Relaxed structures: InGa5Sb6

Biaxial strain was applied to InGa5Sb6 in the (10-10) plane. Positive strain is tensile. The atoms and the rest of the lattice relaxed, so that the only stress is the imposed one.

InGa5Sb6 (P3m1), relaxed in r2SCAN+D3(BJ):
{"group": "P3m1", "cell": {"a": 4.344, "c": 21.566}, "sites": [["Ga", "1b", "1/3", "2/3", 0.0029], ["Ga", "1b", "1/3", "2/3", 0.3305], ["Ga", "1c", "2/3", "1/3", 0.1667], ["Ga", "1c", "2/3", "1/3", 0.4941], ["Ga", "1c", "2/3", "1/3", 0.8391], ["In", "1b", "1/3", "2/3", 0.6681], ["Sb", "1b", "1/3", "2/3", 0.126], ["Sb", "1b", "1/3", "2/3", 0.4536], ["Sb", "1b", "1/3", "2/3", 0.7985], ["Sb", "1c", "2/3", "1/3", 0.2898], ["Sb", "1c", "2/3", "1/3", 0.6165], ["Sb", "1c", "2/3", "1/3", 0.9622]]}

InGa5Sb6 (P3m1), relaxed in HSE12s:
{"group": "P3m1", "cell": {"a": 4.372, "c": 21.658}, "sites": [["Ga", "1b", "1/3", "2/3", 0.0027], ["Ga", "1b", "1/3", "2/3", 0.3306], ["Ga", "1c", "2/3", "1/3", 0.1666], ["Ga", "1c", "2/3", "1/3", 0.4944], ["Ga", "1c", "2/3", "1/3", 0.8387], ["In", "1b", "1/3", "2/3", 0.6677], ["Sb", "1b", "1/3", "2/3", 0.126], ["Sb", "1b", "1/3", "2/3", 0.454], ["Sb", "1b", "1/3", "2/3", 0.7981], ["Sb", "1c", "2/3", "1/3", 0.29], ["Sb", "1c", "2/3", "1/3", 0.6171], ["Sb", "1c", "2/3", "1/3", 0.962]]}

InGa5Sb6 (P3m1), -1% biaxial strain in the (10-10) plane, relaxed in r2SCAN:
{"group": "Cm", "cell": {"a": 7.61, "b": 4.325, "c": 21.459, "beta": 90.01}, "sites": [["Ga", "2a", 0.1667, 0.5, 0.8335], ["Ga", "2a", 0.1667, 0.5, 0.506], ["Ga", "2a", 0.1671, 0.5, 0.1611], ["Ga", "2a", 0.3331, 0, 0.6697], ["Ga", "2a", 0.3333, 0, 0.9973], ["In", "2a", 0.3335, 0, 0.3321], ["Sb", "2a", 0.1645, 0.5, 0.3832], ["Sb", "2a", 0.1649, 0.5, 0.7101], ["Sb", "2a", 0.1651, 0.5, 0.0376], ["Sb", "2a", 0.3349, 0, 0.8738], ["Sb", "2a", 0.3349, 0, 0.5462], ["Sb", "2a", 0.3353, 0, 0.2013]]}

InGa5Sb6 (P3m1), -1% biaxial strain in the (10-10) plane, relaxed in PBEsol:
{"group": "Cm", "cell": {"a": 7.593, "b": 4.312, "c": 21.358, "beta": 90.01}, "sites": [["Ga", "2a", 0.1666, 0.5, 0.1662], ["Ga", "2a", 0.1668, 0.5, 0.4934], ["Ga", "2a", 0.167, 0.5, 0.8391], ["Ga", "2a", 0.3333, 0, 0.0028], ["Ga", "2a", 0.3334, 0, 0.3297], ["In", "2a", 0.3332, 0, 0.6685], ["Sb", "2a", 0.1642, 0.5, 0.6166], ["Sb", "2a", 0.165, 0.5, 0.9627], ["Sb", "2a", 0.165, 0.5, 0.2899], ["Sb", "2a", 0.335, 0, 0.1264], ["Sb", "2a", 0.3351, 0, 0.4535], ["Sb", "2a", 0.3354, 0, 0.7991]]}

InGa5Sb6 (P3m1), -1% biaxial strain in the (10-10) plane, relaxed in r2SCAN+D3(BJ):
{"group": "Cm", "cell": {"a": 7.568, "b": 4.3, "c": 21.354, "beta": 90.0}, "sites": [["Ga", "2a", 0.1668, 0.5, 0.8335], ["Ga", "2a", 0.1668, 0.5, 0.5061], ["Ga", "2a", 0.1671, 0.5, 0.1611], ["Ga", "2a", 0.3332, 0, 0.6697], ["Ga", "2a", 0.3333, 0, 0.9972], ["In", "2a", 0.3332, 0, 0.332], ["Sb", "2a", 0.1642, 0.5, 0.3834], ["Sb", "2a", 0.1649, 0.5, 0.7101], ["Sb", "2a", 0.165, 0.5, 0.0376], ["Sb", "2a", 0.3351, 0, 0.8738], ["Sb", "2a", 0.3351, 0, 0.5462], ["Sb", "2a", 0.3354, 0, 0.2012]]}

InGa5Sb6 (P3m1), -1% biaxial strain in the (10-10) plane, relaxed in HSE12s:
{"group": "Cm", "cell": {"a": 7.613, "b": 4.328, "c": 21.44, "beta": 90.0}, "sites": [["Ga", "2a", 0.167, 0.5, 0.1615], ["Ga", "2a", 0.167, 0.5, 0.8336], ["Ga", "2a", 0.167, 0.5, 0.5058], ["Ga", "2a", 0.3331, 0, 0.9975], ["Ga", "2a", 0.3332, 0, 0.6696], ["In", "2a", 0.333, 0, 0.3324], ["Sb", "2a", 0.1642, 0.5, 0.3827], ["Sb", "2a", 0.1649, 0.5, 0.0378], ["Sb", "2a", 0.1649, 0.5, 0.7098], ["Sb", "2a", 0.3352, 0, 0.2017], ["Sb", "2a", 0.3352, 0, 0.8738], ["Sb", "2a", 0.3353, 0, 0.5458]]}

InGa5Sb6 (P3m1), -2% biaxial strain in the (10-10) plane, relaxed in r2SCAN:
{"group": "Cm", "cell": {"a": 7.666, "b": 4.282, "c": 21.242, "beta": 90.02}, "sites": [["Ga", "2a", 0.1664, 0.5, 0.5066], ["Ga", "2a", 0.1672, 0.5, 0.8339], ["Ga", "2a", 0.1677, 0.5, 0.1611], ["Ga", "2a", 0.3327, 0, 0.6703], ["Ga", "2a", 0.3329, 0, 0.9974], ["In", "2a", 0.3338, 0, 0.332], ["Sb", "2a", 0.162, 0.5, 0.3832], ["Sb", "2a", 0.1626, 0.5, 0.7099], ["Sb", "2a", 0.1629, 0.5, 0.0371], ["Sb", "2a", 0.3366, 0, 0.5462], ["Sb", "2a", 0.3373, 0, 0.8735], ["Sb", "2a", 0.3378, 0, 0.2008]]}

InGa5Sb6 (P3m1), -2% biaxial strain in the (10-10) plane, relaxed in PBEsol:
{"group": "Cm", "cell": {"a": 7.64, "b": 4.269, "c": 21.142, "beta": 90.02}, "sites": [["Ga", "2a", 0.1665, 0.5, 0.5067], ["Ga", "2a", 0.1673, 0.5, 0.834], ["Ga", "2a", 0.1681, 0.5, 0.1612], ["Ga", "2a", 0.3326, 0, 0.6704], ["Ga", "2a", 0.3327, 0, 0.9975], ["In", "2a", 0.3335, 0, 0.3318], ["Sb", "2a", 0.1617, 0.5, 0.3831], ["Sb", "2a", 0.1625, 0.5, 0.7098], ["Sb", "2a", 0.1626, 0.5, 0.0371], ["Sb", "2a", 0.3368, 0, 0.5461], ["Sb", "2a", 0.3375, 0, 0.8734], ["Sb", "2a", 0.3384, 0, 0.2007]]}

InGa5Sb6 (P3m1), -2% biaxial strain in the (10-10) plane, relaxed in r2SCAN+D3(BJ):
{"group": "Cm", "cell": {"a": 7.625, "b": 4.257, "c": 21.138, "beta": 90.02}, "sites": [["Ga", "2a", 0.1665, 0.5, 0.5067], ["Ga", "2a", 0.1672, 0.5, 0.8339], ["Ga", "2a", 0.1677, 0.5, 0.161], ["Ga", "2a", 0.3327, 0, 0.6703], ["Ga", "2a", 0.333, 0, 0.9973], ["In", "2a", 0.3336, 0, 0.3318], ["Sb", "2a", 0.1616, 0.5, 0.3834], ["Sb", "2a", 0.1625, 0.5, 0.71], ["Sb", "2a", 0.1628, 0.5, 0.0371], ["Sb", "2a", 0.3369, 0, 0.5463], ["Sb", "2a", 0.3375, 0, 0.8735], ["Sb", "2a", 0.338, 0, 0.2007]]}

InGa5Sb6 (P3m1), -2% biaxial strain in the (10-10) plane, relaxed in HSE12s:
{"group": "Cm", "cell": {"a": 7.65, "b": 4.284, "c": 21.224, "beta": 90.0}, "sites": [["Ga", "2a", 0.1675, 0.5, 0.8337], ["Ga", "2a", 0.1677, 0.5, 0.1619], ["Ga", "2a", 0.1679, 0.5, 0.5059], ["Ga", "2a", 0.3326, 0, 0.6696], ["Ga", "2a", 0.3327, 0, 0.9978], ["In", "2a", 0.3321, 0, 0.3326], ["Sb", "2a", 0.1615, 0.5, 0.3825], ["Sb", "2a", 0.163, 0.5, 0.7096], ["Sb", "2a", 0.1631, 0.5, 0.0377], ["Sb", "2a", 0.3371, 0, 0.8737], ["Sb", "2a", 0.3373, 0, 0.2015], ["Sb", "2a", 0.3375, 0, 0.5456]]}

InGa5Sb6 (P3m1), -3% biaxial strain in the (10-10) plane, relaxed in r2SCAN:
{"group": "Cm", "cell": {"a": 7.715, "b": 4.238, "c": 21.025, "beta": 90.03}, "sites": [["Ga", "2a", 0.1669, 0.5, 0.5069], ["Ga", "2a", 0.1678, 0.5, 0.8341], ["Ga", "2a", 0.1685, 0.5, 0.1613], ["Ga", "2a", 0.3321, 0, 0.6705], ["Ga", "2a", 0.3327, 0, 0.9976], ["In", "2a", 0.333, 0, 0.3321], ["Sb", "2a", 0.1589, 0.5, 0.3831], ["Sb", "2a", 0.1605, 0.5, 0.7097], ["Sb", "2a", 0.161, 0.5, 0.0369], ["Sb", "2a", 0.3388, 0, 0.546], ["Sb", "2a", 0.3396, 0, 0.8733], ["Sb", "2a", 0.3404, 0, 0.2005]]}

InGa5Sb6 (P3m1), -3% biaxial strain in the (10-10) plane, relaxed in PBEsol:
{"group": "Cm", "cell": {"a": 7.696, "b": 4.225, "c": 20.927, "beta": 90.03}, "sites": [["Ga", "2a", 0.1675, 0.5, 0.5071], ["Ga", "2a", 0.1683, 0.5, 0.8343], ["Ga", "2a", 0.1695, 0.5, 0.1615], ["Ga", "2a", 0.3315, 0, 0.6707], ["Ga", "2a", 0.332, 0, 0.9978], ["In", "2a", 0.332, 0, 0.3319], ["Sb", "2a", 0.1578, 0.5, 0.383], ["Sb", "2a", 0.1596, 0.5, 0.7095], ["Sb", "2a", 0.1601, 0.5, 0.0369], ["Sb", "2a", 0.3397, 0, 0.5459], ["Sb", "2a", 0.3403, 0, 0.8732], ["Sb", "2a", 0.3416, 0, 0.2003]]}

InGa5Sb6 (P3m1), -3% biaxial strain in the (10-10) plane, relaxed in r2SCAN+D3(BJ):
{"group": "Cm", "cell": {"a": 7.676, "b": 4.213, "c": 20.922, "beta": 90.03}, "sites": [["Ga", "2a", 0.1673, 0.5, 0.507], ["Ga", "2a", 0.1679, 0.5, 0.8342], ["Ga", "2a", 0.1687, 0.5, 0.1612], ["Ga", "2a", 0.332, 0, 0.6706], ["Ga", "2a", 0.3325, 0, 0.9976], ["In", "2a", 0.3326, 0, 0.3319], ["Sb", "2a", 0.1583, 0.5, 0.3832], ["Sb", "2a", 0.1601, 0.5, 0.7097], ["Sb", "2a", 0.1605, 0.5, 0.0368], ["Sb", "2a", 0.3394, 0, 0.5461], ["Sb", "2a", 0.34, 0, 0.8732], ["Sb", "2a", 0.3408, 0, 0.2004]]}

InGa5Sb6 (P3m1), -3% biaxial strain in the (10-10) plane, relaxed in HSE12s:
{"group": "Cm", "cell": {"a": 7.681, "b": 4.241, "c": 21.007, "beta": 90.0}, "sites": [["Ga", "2a", 0.1682, 0.5, 0.1662], ["Ga", "2a", 0.1687, 0.5, 0.8378], ["Ga", "2a", 0.169, 0.5, 0.4942], ["Ga", "2a", 0.332, 0, 0.3304], ["Ga", "2a", 0.3322, 0, 0.0019], ["In", "2a", 0.3307, 0, 0.6672], ["Sb", "2a", 0.1584, 0.5, 0.6178], ["Sb", "2a", 0.1612, 0.5, 0.2905], ["Sb", "2a", 0.1614, 0.5, 0.9622], ["Sb", "2a", 0.3389, 0, 0.1264], ["Sb", "2a", 0.3395, 0, 0.7986], ["Sb", "2a", 0.3397, 0, 0.4548]]}

InGa5Sb6 (P3m1), -3% biaxial strain in the (10-10) plane, other dimensions held, relaxed in r2SCAN:
{"group": "Cm", "cell": {"a": 7.567, "b": 4.238, "c": 21.025, "beta": 90.0}, "sites": [["Ga", "2a", 0.1667, 0.5, 0.5067], ["Ga", "2a", 0.1673, 0.5, 0.8339], ["Ga", "2a", 0.1678, 0.5, 0.161], ["Ga", "2a", 0.3326, 0, 0.6703], ["Ga", "2a", 0.333, 0, 0.9974], ["In", "2a", 0.3332, 0, 0.3317], ["Sb", "2a", 0.1616, 0.5, 0.3835], ["Sb", "2a", 0.1627, 0.5, 0.71], ["Sb", "2a", 0.163, 0.5, 0.0371], ["Sb", "2a", 0.3368, 0, 0.5463], ["Sb", "2a", 0.3374, 0, 0.8735], ["Sb", "2a", 0.3378, 0, 0.2007]]}

InGa5Sb6 (P3m1), -3% biaxial strain in the (10-10) plane, other dimensions held, relaxed in PBEsol:
{"group": "Cm", "cell": {"a": 7.545, "b": 4.225, "c": 20.927, "beta": 90.0}, "sites": [["Ga", "2a", 0.167, 0.5, 0.5069], ["Ga", "2a", 0.1678, 0.5, 0.8341], ["Ga", "2a", 0.1685, 0.5, 0.1611], ["Ga", "2a", 0.3324, 0, 0.6705], ["Ga", "2a", 0.3324, 0, 0.9975], ["In", "2a", 0.3325, 0, 0.3315], ["Sb", "2a", 0.1608, 0.5, 0.3834], ["Sb", "2a", 0.1623, 0.5, 0.7099], ["Sb", "2a", 0.1623, 0.5, 0.037], ["Sb", "2a", 0.3373, 0, 0.5463], ["Sb", "2a", 0.3379, 0, 0.8734], ["Sb", "2a", 0.3388, 0, 0.2005]]}

InGa5Sb6 (P3m1), -3% biaxial strain in the (10-10) plane, other dimensions held, relaxed in r2SCAN+D3(BJ):
{"group": "Cm", "cell": {"a": 7.523, "b": 4.213, "c": 20.922, "beta": 90.0}, "sites": [["Ga", "2a", 0.1673, 0.5, 0.5068], ["Ga", "2a", 0.1674, 0.5, 0.8339], ["Ga", "2a", 0.168, 0.5, 0.161], ["Ga", "2a", 0.3326, 0, 0.6703], ["Ga", "2a", 0.3328, 0, 0.9974], ["In", "2a", 0.3324, 0, 0.3315], ["Sb", "2a", 0.161, 0.5, 0.3836], ["Sb", "2a", 0.1626, 0.5, 0.71], ["Sb", "2a", 0.1627, 0.5, 0.0371], ["Sb", "2a", 0.3374, 0, 0.5463], ["Sb", "2a", 0.3375, 0, 0.8735], ["Sb", "2a", 0.3382, 0, 0.2006]]}

InGa5Sb6 (P3m1), -3% biaxial strain in the (10-10) plane, other dimensions held, relaxed in HSE12s:
{"group": "Cm", "cell": {"a": 7.572, "b": 4.241, "c": 21.007, "beta": 90.0}, "sites": [["Ga", "2a", 0.1675, 0.5, 0.8337], ["Ga", "2a", 0.1679, 0.5, 0.1618], ["Ga", "2a", 0.1681, 0.5, 0.5061], ["Ga", "2a", 0.3326, 0, 0.6698], ["Ga", "2a", 0.3327, 0, 0.9977], ["In", "2a", 0.3316, 0, 0.3323], ["Sb", "2a", 0.1608, 0.5, 0.3828], ["Sb", "2a", 0.1627, 0.5, 0.7097], ["Sb", "2a", 0.1629, 0.5, 0.0376], ["Sb", "2a", 0.3374, 0, 0.8736], ["Sb", "2a", 0.3378, 0, 0.2013], ["Sb", "2a", 0.338, 0, 0.5457]]}
